Relaxed structures: VPt

Biaxial strain was applied to VPt in the (100) plane. Positive strain is tensile. The atoms and the rest of the lattice relaxed, so that the only stress is the imposed one.

VPt (P4/mmm), relaxed in SCAN (VASP):
{"group": "P4/mmm", "cell": {"a": 2.653, "c": 3.854}, "sites": [["Pt", "1d", 0.5, 0.5, 0.5], ["V", "1a", 0, 0, 0]]}

VPt (P4/mmm), relaxed in HSE12s (our DFT code):
{"group": "P4/mmm", "cell": {"a": 2.655, "c": 3.905}, "sites": [["Pt", "1d", 0.5, 0.5, 0.5], ["V", "1a", 0, 0, 0]]}

VPt (P4/mmm), relaxed in vdW-DF2 (SIESTA):
{"group": "P4/mmm", "cell": {"a": 2.774, "c": 4.004}, "sites": [["Pt", "1d", 0.5, 0.5, 0.5], ["V", "1a", 0, 0, 0]]}

VPt (P4/mmm), +1.5% biaxial strain in the (100) plane, relaxed in r2SCAN (our DFT code):
{"group": "Pmmm", "cell": {"a": 2.669, "b": 2.725, "c": 3.944}, "sites": [["Pt", "1h", 0.5, 0.5, 0.5], ["V", "1a", 0, 0, 0]]}

VPt (P4/mmm), +1.5% biaxial strain in the (100) plane, relaxed in PBEsol (VASP):
{"group": "Pmmm", "cell": {"a": 2.654, "b": 2.71, "c": 3.922}, "sites": [["Pt", "1h", 0.5, 0.5, 0.5], ["V", "1a", 0, 0, 0]]}

VPt (P4/mmm), +1.5% biaxial strain in the (100) plane, relaxed in LDA (our DFT code):
{"group": "Pmmm", "cell": {"a": 2.636, "b": 2.692, "c": 3.891}, "sites": [["Pt", "1h", 0.5, 0.5, 0.5], ["V", "1a", 0, 0, 0]]}

VPt (P4/mmm), +1.5% biaxial strain in the (100) plane, relaxed in OFR2 (VASP):
{"group": "Pmmm", "cell": {"a": 2.659, "b": 2.715, "c": 3.93}, "sites": [["Pt", "1h", 0.5, 0.5, 0.5], ["V", "1a", 0, 0, 0]]}

VPt (P4/mmm), +1.5% biaxial strain in the (100) plane, relaxed in SCAN (VASP):
{"group": "Pmmm", "cell": {"a": 2.64, "b": 2.692, "c": 3.912}, "sites": [["Pt", "1h", 0.5, 0.5, 0.5], ["V", "1a", 0, 0, 0]]}

VPt (P4/mmm), +1.5% biaxial strain in the (100) plane, relaxed in HSE12s (our DFT code):
{"group": "Pmmm", "cell": {"a": 2.643, "b": 2.695, "c": 3.963}, "sites": [["Pt", "1h", 0.5, 0.5, 0.5], ["V", "1a", 0, 0, 0]]}

VPt (P4/mmm), +1.5% biaxial strain in the (100) plane, relaxed in HSE06 (our DFT code):
{"group": "Pmmm", "cell": {"a": 2.65, "b": 2.703, "c": 3.957}, "sites": [["Pt", "1h", 0.5, 0.5, 0.5], ["V", "1a", 0, 0, 0]]}

VPt (P4/mmm), +1.5% biaxial strain in the (100) plane, relaxed in vdW-DF2 (SIESTA):
{"group": "Pmmm", "cell": {"a": 2.756, "b": 2.815, "c": 4.065}, "sites": [["Pt", "1h", 0.5, 0.5, 0.5], ["V", "1a", 0, 0, 0]]}

VPt (P4/mmm), +3% biaxial strain in the (100) plane, relaxed in r2SCAN (our DFT code):
{"group": "Pmmm", "cell": {"a": 2.656, "b": 2.765, "c": 4.003}, "sites": [["Pt", "1h", 0.5, 0.5, 0.5], ["V", "1a", 0, 0, 0]]}

VPt (P4/mmm), +3% biaxial strain in the (100) plane, relaxed in PBEsol (VASP):
{"group": "Pmmm", "cell": {"a": 2.641, "b": 2.75, "c": 3.98}, "sites": [["Pt", "1h", 0.5, 0.5, 0.5], ["V", "1a", 0, 0, 0]]}

VPt (P4/mmm), +3% biaxial strain in the (100) plane, relaxed in LDA (our DFT code):
{"group": "Pmmm", "cell": {"a": 2.623, "b": 2.732, "c": 3.949}, "sites": [["Pt", "1h", 0.5, 0.5, 0.5], ["V", "1a", 0, 0, 0]]}

VPt (P4/mmm), +3% biaxial strain in the (100) plane, relaxed in OFR2 (VASP):
{"group": "Pmmm", "cell": {"a": 2.646, "b": 2.755, "c": 3.988}, "sites": [["Pt", "1h", 0.5, 0.5, 0.5], ["V", "1a", 0, 0, 0]]}

VPt (P4/mmm), +3% biaxial strain in the (100) plane, relaxed in SCAN (VASP):
{"group": "Pmmm", "cell": {"a": 2.63, "b": 2.732, "c": 3.97}, "sites": [["Pt", "1h", 0.5, 0.5, 0.5], ["V", "1a", 0, 0, 0]]}

VPt (P4/mmm), +3% biaxial strain in the (100) plane, relaxed in HSE12s (our DFT code):
{"group": "Pmmm", "cell": {"a": 2.633, "b": 2.735, "c": 4.022}, "sites": [["Pt", "1h", 0.5, 0.5, 0.5], ["V", "1a", 0, 0, 0]]}

VPt (P4/mmm), +3% biaxial strain in the (100) plane, relaxed in HSE06 (our DFT code):
{"group": "Pmmm", "cell": {"a": 2.64, "b": 2.743, "c": 4.015}, "sites": [["Pt", "1h", 0.5, 0.5, 0.5], ["V", "1a", 0, 0, 0]]}

VPt (P4/mmm), +3% biaxial strain in the (100) plane, relaxed in vdW-DF2 (SIESTA):
{"group": "Pmmm", "cell": {"a": 2.742, "b": 2.857, "c": 4.125}, "sites": [["Pt", "1h", 0.5, 0.5, 0.5], ["V", "1a", 0, 0, 0]]}

VPt (P4/mmm), +4.5% biaxial strain in the (100) plane, relaxed in r2SCAN (our DFT code):
{"group": "Pmmm", "cell": {"a": 2.645, "b": 2.805, "c": 4.061}, "sites": [["Pt", "1h", 0.5, 0.5, 0.5], ["V", "1a", 0, 0, 0]]}

VPt (P4/mmm), +4.5% biaxial strain in the (100) plane, relaxed in PBEsol (VASP):
{"group": "Pmmm", "cell": {"a": 2.63, "b": 2.79, "c": 4.038}, "sites": [["Pt", "1h", 0.5, 0.5, 0.5], ["V", "1a", 0, 0, 0]]}

VPt (P4/mmm), +4.5% biaxial strain in the (100) plane, relaxed in LDA (our DFT code):
{"group": "Pmmm", "cell": {"a": 2.612, "b": 2.771, "c": 4.006}, "sites": [["Pt", "1h", 0.5, 0.5, 0.5], ["V", "1a", 0, 0, 0]]}

VPt (P4/mmm), +4.5% biaxial strain in the (100) plane, relaxed in OFR2 (VASP):
{"group": "Pmmm", "cell": {"a": 2.634, "b": 2.795, "c": 4.046}, "sites": [["Pt", "1h", 0.5, 0.5, 0.5], ["V", "1a", 0, 0, 0]]}

VPt (P4/mmm), +4.5% biaxial strain in the (100) plane, relaxed in SCAN (VASP):
{"group": "Pmmm", "cell": {"a": 2.62, "b": 2.772, "c": 4.028}, "sites": [["Pt", "1h", 0.5, 0.5, 0.5], ["V", "1a", 0, 0, 0]]}

VPt (P4/mmm), +4.5% biaxial strain in the (100) plane, relaxed in HSE12s (our DFT code):
{"group": "Pmmm", "cell": {"a": 2.625, "b": 2.775, "c": 4.08}, "sites": [["Pt", "1h", 0.5, 0.5, 0.5], ["V", "1a", 0, 0, 0]]}

VPt (P4/mmm), +4.5% biaxial strain in the (100) plane, relaxed in HSE06 (our DFT code):
{"group": "Pmmm", "cell": {"a": 2.63, "b": 2.783, "c": 4.074}, "sites": [["Pt", "1h", 0.5, 0.5, 0.5], ["V", "1a", 0, 0, 0]]}

VPt (P4/mmm), +4.5% biaxial strain in the (100) plane, relaxed in vdW-DF2 (SIESTA):
{"group": "Pmmm", "cell": {"a": 2.729, "b": 2.898, "c": 4.185}, "sites": [["Pt", "1h", 0.5, 0.5, 0.5], ["V", "1a", 0, 0, 0]]}

VPt (P4/mmm), +4.5% biaxial strain in the (100) plane, other dimensions held, relaxed in r2SCAN (our DFT code):
{"group": "Pmmm", "cell": {"a": 2.684, "b": 2.805, "c": 4.061}, "sites": [["Pt", "1h", 0.5, 0.5, 0.5], ["V", "1a", 0, 0, 0]]}

VPt (P4/mmm), +4.5% biaxial strain in the (100) plane, other dimensions held, relaxed in PBEsol (VASP):
{"group": "Pmmm", "cell": {"a": 2.67, "b": 2.79, "c": 4.038}, "sites": [["Pt", "1h", 0.5, 0.5, 0.5], ["V", "1a", 0, 0, 0]]}

VPt (P4/mmm), +4.5% biaxial strain in the (100) plane, other dimensions held, relaxed in LDA (our DFT code):
{"group": "Pmmm", "cell": {"a": 2.652, "b": 2.771, "c": 4.006}, "sites": [["Pt", "1h", 0.5, 0.5, 0.5], ["V", "1a", 0, 0, 0]]}

VPt (P4/mmm), +4.5% biaxial strain in the (100) plane, other dimensions held, relaxed in OFR2 (VASP):
{"group": "Pmmm", "cell": {"a": 2.675, "b": 2.795, "c": 4.046}, "sites": [["Pt", "1h", 0.5, 0.5, 0.5], ["V", "1a", 0, 0, 0]]}

VPt (P4/mmm), +4.5% biaxial strain in the (100) plane, other dimensions held, relaxed in SCAN (VASP):
{"group": "Pmmm", "cell": {"a": 2.653, "b": 2.772, "c": 4.028}, "sites": [["Pt", "1h", 0.5, 0.5, 0.5], ["V", "1a", 0, 0, 0]]}

VPt (P4/mmm), +4.5% biaxial strain in the (100) plane, other dimensions held, relaxed in HSE12s (our DFT code):
{"group": "Pmmm", "cell": {"a": 2.655, "b": 2.775, "c": 4.08}, "sites": [["Pt", "1h", 0.5, 0.5, 0.5], ["V", "1a", 0, 0, 0]]}

VPt (P4/mmm), +4.5% biaxial strain in the (100) plane, other dimensions held, relaxed in HSE06 (our DFT code):
{"group": "Pmmm", "cell": {"a": 2.663, "b": 2.783, "c": 4.074}, "sites": [["Pt", "1h", 0.5, 0.5, 0.5], ["V", "1a", 0, 0, 0]]}

VPt (P4/mmm), +4.5% biaxial strain in the (100) plane, other dimensions held, relaxed in vdW-DF2 (SIESTA):
{"group": "Pmmm", "cell": {"a": 2.774, "b": 2.898, "c": 4.185}, "sites": [["Pt", "1h", 0.5, 0.5, 0.5], ["V", "1a", 0, 0, 0]]}
